Crystal record: In2Al3Sb5 (R-3m)

In2Al3Sb5 was derived from In2Al3N5 (R-3m; itself made from AlN by substitution) by replacing N by Sb.

r2SCAN: meta-GGA DFT (our DFT code), gave the structure
PBEsol: plane-wave DFT (our DFT code), relaxed for itself
MACE-MPA-0: machine-learned potential, relaxed for itself

Computing times, on virtual CPUs of a shared Intel Xeon server
Method | k-points | One run
r2SCAN (our DFT code) | 9×9×9 | 2.7 min on 4 CPUs
r2SCAN (VASP) | 9×9×9 | not given
PBEsol (our DFT code) | 9×9×9 | 3 min on 2 CPUs
MGGAC (VASP) | 9×9×9 | not given
r2SCAN+SOC (our DFT code) | 9×9×9 | 5.4 min on 6 CPUs
HSE06 (our DFT code) | 5×5×5 | 3.1 min on 6 CPUs
HISS (our DFT code) | 5×5×5 | 2.6 min on 6 CPUs
MACE-MPA-0 | n/a | under 1 s on 1 CPU
One run is the wall time to compute the 10-atom cell from scratch, at fixed geometry with those k-points, plus any analysis of its bands, orbitals and charges, which differs between methods.

A machine-learned potential finds that this structure, once disturbed, distorts and gains at least 25 meV per atom. The density of states is a broadened average over interpolated bands, and can be 20% or more from the value at the Fermi level itself.

The crystal is trigonal (R-3m). Its primitive cell in extended XYZ format, in Å:
10
Lattice="-4.1465 0 0 2.0733 -3.591 0 2.0733 1.197 17.0776" pbc="T T T"
Sb 2.073 -1.197 13.923
Sb 0 0 10.091
Sb 0 -2.394 6.987
Sb -2.073 -1.197 3.155
Sb 0 0 0
Al 2.073 -1.197 8.539
Al 0 -2.394 1.658
Al 0 0 15.42
In 0 -2.394 12.005
In 0 0 5.072

Property | r2SCAN | PBEsol | MACE-MPA-0
Formation energy (eV/atom) | 0.001 | 0.013 | 0.014
Volume per atom (Å³) | 25.43 | 24.86 | 25.82
Bulk modulus (GPa) | n/a | n/a | 47
Density of states at E_F (states/eV per atom) | 0.58 | 0.59 | n/a

It has no band gap in r2SCAN, and the states at the Fermi level are mainly Sb p.

At 0 K, MACE-MPA-0 finds a vibration that is very soft or unstable.